Relaxed structures: SiC

The amount of Se in SiC was varied, by putting it in place of one Si atom (site 1 of 7) in cells of 56 and 14 atoms. In each cell the atoms and the lattice relaxed.

Se substituting for Si (site 1 of 7) in SiC (R3m), 3.57% Se, relaxed in r2SCAN:
{"group": "R3m", "cell": {"a": 6.185, "c": 53.02}, "sites": [["C", "3a", 0, 0, 0.0383], ["C", "3a", 0, 0, 0.1311], ["C", "3a", 0, 0, 0.2728], ["C", "3a", 0, 0, 0.417], ["C", "3a", 0, 0, 0.5595], ["C", "3a", 0, 0, 0.6548], ["C", "3a", 0, 0, 0.8452], ["C", "9b", 0, 0.5, 0.8453], ["C", "9b", 0.0003, 0.5001, 0.0359], ["C", "9b", 0.0004, 0.5002, 0.1312], ["C", "9b", 0.0007, 0.5004, 0.5593], ["C", "9b", 0.001, 0.5005, 0.4171], ["C", "9b", 0.1667, 0.3333, 0.6072], ["C", "9b", 0.1811, 0.3623, 0.9872], ["Se", "3a", 0, 0, 0.0001], ["Si", "3a", 0, 0, 0.0956], ["Si", "3a", 0, 0, 0.2372], ["Si", "3a", 0, 0, 0.3813], ["Si", "3a", 0, 0, 0.5237], ["Si", "3a", 0, 0, 0.619], ["Si", "3a", 0, 0, 0.8097], ["Si", "9b", 0.0003, 0.5001, 0.2377], ["Si", "9b", 0.0003, 0.5002, 0.0958], ["Si", "9b", 0.0003, 0.5002, 0.8097], ["Si", "9b", 0.0008, 0.5004, 0.5235], ["Si", "9b", 0.0049, 0.5024, 0.3817], ["Si", "9b", 0.1679, 0.3358, 0.3337], ["Si", "9b", 0.1683, 0.3367, 0.9515]]}

Se substituting for Si (site 1 of 7) in SiC (R3m), 3.57% Se, relaxed in PBEsol:
{"group": "R3m", "cell": {"a": 6.184, "c": 52.946}, "sites": [["C", "3a", 0, 0, 0.1548], ["C", "3a", 0, 0, 0.3452], ["C", "3a", 0, 0, 0.4405], ["C", "3a", 0, 0, 0.583], ["C", "3a", 0, 0, 0.7271], ["C", "3a", 0, 0, 0.8688], ["C", "3a", 0, 0, 0.9624], ["C", "9b", 0.0259, 0.5129, 0.346], ["C", "9b", 0.1667, 0.3334, 0.0594], ["C", "9b", 0.1667, 0.3334, 0.488], ["C", "9b", 0.1668, 0.3335, 0.2021], ["C", "9b", 0.1668, 0.3336, 0.2974], ["C", "9b", 0.1669, 0.3338, 0.9163], ["C", "9b", 0.1671, 0.3342, 0.774], ["Se", "3a", 0, 0, 0.0002], ["Si", "3a", 0, 0, 0.1903], ["Si", "3a", 0, 0, 0.381], ["Si", "3a", 0, 0, 0.4764], ["Si", "3a", 0, 0, 0.6187], ["Si", "3a", 0, 0, 0.7628], ["Si", "3a", 0, 0, 0.9044], ["Si", "9b", 0, 0.5, 0.1903], ["Si", "9b", 0.0028, 0.5014, 0.3818], ["Si", "9b", 0.0034, 0.5017, 0.9996], ["Si", "9b", 0.1668, 0.3335, 0.0956], ["Si", "9b", 0.1669, 0.3338, 0.2376], ["Si", "9b", 0.1669, 0.3339, 0.8098], ["Si", "9b", 0.1691, 0.3381, 0.9518]]}

Se substituting for Si (site 1 of 7) in SiC (R3m), 14.3% Se, spin-polarized, relaxed in r2SCAN:
14
Lattice="-3.0921 0 0 1.546 -2.6778 0 1.546 0.8926 19.2857" pbc="T T T"
Se 0 0 0.398
C -1.546 -0.893 1.411
Si -1.546 -0.893 3.316
C 0 -1.785 3.907
Si 0 -1.785 5.827
C -1.546 -0.893 6.435
Si -1.546 -0.893 8.347
C 0 0 8.949
Si 0 0 10.86
C 0 -1.785 11.463
Si 0 -1.785 13.377
C 1.546 -0.893 13.959
Si 1.546 -0.893 15.917
C 0 -1.785 16.342
